Relaxed structures: AgNiS2

Biaxial strain was applied to AgNiS2 in the (0001) plane. Positive strain is tensile. Indices refer to the conventional cell of the ordered crystal (P63/mmc). The atoms and the rest of the lattice relaxed, so that the only stress is the imposed one.

AgNiS2 (P63/mmc), relaxed in r2SCAN (VASP):
{"group": "P6_3/mmc", "cell": {"a": 3.36, "c": 14.281}, "sites": [["Ag", "2c", "1/3", "2/3", 0.25], ["Ni", "2a", 0, 0, 0], ["S", "4f", "1/3", "2/3", 0.0837]]}

AgNiS2 (P63/mmc), relaxed in rMS-RPBEl (VASP):
{"group": "P6_3/mmc", "cell": {"a": 3.386, "c": 14.264}, "sites": [["Ag", "2c", "1/3", "2/3", 0.25], ["Ni", "2a", 0, 0, 0], ["S", "4f", "1/3", "2/3", 0.0832]]}

AgNiS2 (P63/mmc), +0.75% biaxial strain in the (0001) plane, relaxed in r2SCAN (VASP):
{"group": "P6_3/mmc", "cell": {"a": 3.385, "c": 14.235}, "sites": [["Ag", "2c", "1/3", "2/3", 0.25], ["Ni", "2a", 0, 0, 0], ["S", "4f", "1/3", "2/3", 0.0833]]}

AgNiS2 (P63/mmc), +0.75% biaxial strain in the (0001) plane, relaxed in PBEsol (GPAW):
{"group": "P6_3/mmc", "cell": {"a": 3.348, "c": 14.096}, "sites": [["Ag", "2c", "1/3", "2/3", 0.25], ["Ni", "2a", 0, 0, 0], ["S", "4f", "1/3", "2/3", 0.083]]}

AgNiS2 (P63/mmc), +1.5% biaxial strain in the (0001) plane, relaxed in r2SCAN (VASP):
{"group": "P6_3/mmc", "cell": {"a": 3.41, "c": 14.19}, "sites": [["Ag", "2c", "1/3", "2/3", 0.25], ["Ni", "2a", 0, 0, 0], ["S", "4f", "1/3", "2/3", 0.083]]}

AgNiS2 (P63/mmc), +1.5% biaxial strain in the (0001) plane, relaxed in PBEsol (GPAW):
{"group": "P6_3/mmc", "cell": {"a": 3.373, "c": 14.046}, "sites": [["Ag", "2c", "1/3", "2/3", 0.25], ["Ni", "2a", 0, 0, 0], ["S", "4f", "1/3", "2/3", 0.0826]]}

AgNiS2 (P63/mmc), +2.25% biaxial strain in the (0001) plane, relaxed in r2SCAN (VASP):
{"group": "P6_3/mmc", "cell": {"a": 3.435, "c": 14.145}, "sites": [["Ag", "2c", "1/3", "2/3", 0.25], ["Ni", "2a", 0, 0, 0], ["S", "4f", "1/3", "2/3", 0.0826]]}

AgNiS2 (P63/mmc), +2.25% biaxial strain in the (0001) plane, relaxed in PBEsol (GPAW):
{"group": "P6_3/mmc", "cell": {"a": 3.398, "c": 13.997}, "sites": [["Ag", "2c", "1/3", "2/3", 0.25], ["Ni", "2a", 0, 0, 0], ["S", "4f", "1/3", "2/3", 0.0821]]}

AgNiS2 (P63/mmc), +2.25% biaxial strain in the (0001) plane, relaxed in rMS-RPBEl (VASP):
{"group": "P6_3/mmc", "cell": {"a": 3.462, "c": 14.133}, "sites": [["Ag", "2c", "1/3", "2/3", 0.25], ["Ni", "2a", 0, 0, 0], ["S", "4f", "1/3", "2/3", 0.0821]]}

AgNiS2 (P63/mmc), +2.25% biaxial strain in the (0001) plane, other dimensions held, relaxed in r2SCAN (VASP):
{"group": "P6_3/mmc", "cell": {"a": 3.435, "c": 14.281}, "sites": [["Ag", "2c", "1/3", "2/3", 0.25], ["Ni", "2a", 0, 0, 0], ["S", "4f", "1/3", "2/3", 0.0827]]}

AgNiS2 (P63/mmc), +2.25% biaxial strain in the (0001) plane, other dimensions held, relaxed in PBEsol (GPAW):
{"group": "P6_3/mmc", "cell": {"a": 3.398, "c": 14.147}, "sites": [["Ag", "2c", "1/3", "2/3", 0.25], ["Ni", "2a", 0, 0, 0], ["S", "4f", "1/3", "2/3", 0.0822]]}
